Relaxed structures: Al3PAs2

One point defect at a time was put into Al3PAs2: Al vacancy (next to 2 As and 2 P); Al vacancy (next to 3 As and 1 P); As-on-P antisite. The perfect cell has 30 atoms. Its lattice was held, and the atoms relaxed.

A neutral Al vacancy (next to 2 As and 2 P) in Al3PAs2 (Imm2), 30-atom cell, spin-polarized, relaxed in r2SCAN (VASP):
29
Lattice="-5.9512 -5.9427 -2.8034 5.9512 -5.9427 2.8034 -7.9349 0 5.6067" pbc="T T T"
Al -3.972 -7.844 0.072
Al -3.972 -4.042 0.072
P -8.074 -5.943 1.323
As -3.96 -9.913 1.404
As 0.024 -9.905 1.396
P -3.949 -5.943 1.44
P 0.018 -5.943 1.419
As -3.96 -1.972 1.404
As 0.024 -1.98 1.396
Al -1.99 -5.943 2.729
Al -5.943 -9.904 2.841
Al -1.963 -9.916 2.835
Al -9.961 -5.943 2.764
Al 1.998 -5.943 2.75
Al -5.943 -1.982 2.841
Al -1.963 -1.97 2.835
As -9.926 -7.916 4.214
As -1.974 -7.904 4.219
As -5.94 -7.822 4.165
As -5.94 -4.064 4.165
As -9.926 -3.969 4.214
As -1.974 -3.981 4.219
Al -7.909 -7.852 5.614
Al -3.99 -7.854 5.62
Al -7.909 -4.033 5.614
Al -3.99 -4.032 5.62
P -3.958 -5.943 7.025
P -0.017 -5.943 7.01
Al -1.986 -5.943 8.358

A neutral Al vacancy (next to 2 As and 2 P) in Al3PAs2 (Imm2), 30-atom cell, spin-polarized, relaxed in PBE (VASP):
29
Lattice="-6.0011 -5.9976 -2.8255 6.0011 -5.9976 2.8255 -8.0014 0 5.651" pbc="T T T"
Al -3.992 -7.896 0.083
Al -3.992 -4.1 0.083
As -3.994 -10.003 1.416
As 0.021 -9.999 1.416
P -8.054 -5.998 1.414
P 0.014 -5.998 1.417
As -3.994 -1.992 1.416
As 0.021 -1.996 1.416
P -4.013 -5.998 1.477
Al -2.013 -5.998 2.728
Al -10.024 -5.998 2.758
Al 2.011 -5.998 2.767
Al -5.999 -9.997 2.865
Al -1.982 -10.045 2.887
Al -5.999 -1.998 2.865
Al -1.982 -1.95 2.887
As -10.011 -7.99 4.232
As -1.996 -7.976 4.239
As -6.004 -7.86 4.169
As -6.004 -4.135 4.169
As -10.011 -4.005 4.232
As -1.996 -4.019 4.239
Al -7.977 -7.93 5.658
Al -4.029 -7.919 5.658
Al -7.977 -4.065 5.658
Al -4.029 -4.077 5.658
P -3.995 -5.998 7.077
P -0.02 -5.998 7.062
Al -2.001 -5.998 8.423

A neutral Al vacancy (next to 3 As and 1 P) in Al3PAs2 (Imm2), 30-atom cell, spin-polarized, relaxed in r2SCAN (VASP):
29
Lattice="-5.9512 -5.9427 -2.8034 5.9512 -5.9427 2.8034 -7.9349 0 5.6067" pbc="T T T"
Al -0.079 -7.883 0.021
Al -3.958 -4.043 0.043
Al 0.027 -4.037 0.033
As -3.96 -9.844 1.317
As 0.004 -9.911 1.41
P -3.965 -5.963 1.379
P -0.004 -5.957 1.414
P -7.946 -5.941 1.426
As -3.933 -1.961 1.4
As 0.047 -1.987 1.395
Al -5.918 -5.955 2.706
Al -2.023 -5.949 2.716
Al 1.993 -5.913 2.734
Al -5.913 -9.932 2.801
Al -2.019 -9.949 2.805
Al -9.932 -5.981 2.786
Al -5.936 -1.931 2.836
Al -1.943 -1.929 2.867
P -5.927 -11.874 4.198
As -5.98 -7.912 4.205
As -1.977 -7.915 4.194
As -9.912 -3.964 4.208
As -5.932 -3.981 4.193
As -1.988 -3.966 4.224
As -10.069 -7.93 4.284
Al -3.968 -7.876 5.632
Al -3.981 -3.986 5.677
P -3.951 -5.953 7.018
Al -1.95 -5.93 8.354

A neutral Al vacancy (next to 3 As and 1 P) in Al3PAs2 (Imm2), 30-atom cell, spin-polarized, relaxed in PBE (VASP):
29
Lattice="-6.0011 -5.9976 -2.8255 6.0011 -5.9976 2.8255 -8.0014 0 5.651" pbc="T T T"
Al -0.094 -7.95 0.02
Al -3.996 -4.08 0.044
Al 0.023 -4.055 0.052
As -4.002 -9.922 1.311
As -0.003 -10.005 1.414
P -11.982 -5.989 1.409
P -8.014 -6.001 1.428
P -4.003 -6.02 1.384
P -0.01 -6.009 1.42
As -3.959 -1.977 1.41
As 0.153 -2.007 1.464
Al -5.973 -6.007 2.72
Al -2.043 -6 2.733
Al 2.004 -5.97 2.748
Al -5.966 -10.035 2.824
Al -2.043 -10.046 2.827
Al -10.014 -6.04 2.799
Al -5.983 -1.946 2.861
Al -1.927 -1.942 2.866
As -6.04 -7.986 4.232
As -1.997 -7.988 4.224
As -9.995 -4.001 4.24
As -5.987 -4.019 4.229
As -10.191 -8.003 4.326
As -2.006 -3.995 4.251
Al -4.008 -7.944 5.677
Al -4.014 -4.027 5.726
P -3.983 -6.01 7.076
Al -1.967 -6.011 8.431

A neutral As-on-P antisite in Al3PAs2 (Imm2), 30-atom cell, relaxed in r2SCAN (VASP):
30
Lattice="-5.9512 -5.9427 -2.8034 5.9512 -5.9427 2.8034 -7.9349 0 5.6067" pbc="T T T"
Al -3.968 -7.923 -0.005
Al -0.01 -7.877 0.03
Al -3.968 -3.963 -0.005
Al -0.01 -4.009 0.03
As -3.967 -9.924 1.402
As -0.013 -9.91 1.392
P -7.955 -5.943 1.409
As -3.967 -5.943 1.41
P 0.02 -5.943 1.403
As -3.967 -1.961 1.402
As -0.013 -1.976 1.392
Al -9.934 -5.943 2.739
Al 1.995 -5.943 2.744
Al -1.984 -9.954 2.835
Al -5.947 -9.947 2.839
Al -6.003 -5.943 2.778
Al -1.928 -5.943 2.773
Al -5.947 -1.938 2.839
Al -1.984 -1.932 2.835
As -9.915 -7.921 4.186
As -5.956 -7.919 4.219
As -1.972 -7.921 4.21
As -9.915 -3.965 4.186
As -5.956 -3.966 4.219
As -1.972 -3.964 4.21
Al -3.96 -7.868 5.632
Al -3.96 -4.018 5.632
P -3.96 -5.943 7.014
P -0.007 -5.943 7.01
Al -1.982 -5.943 8.35
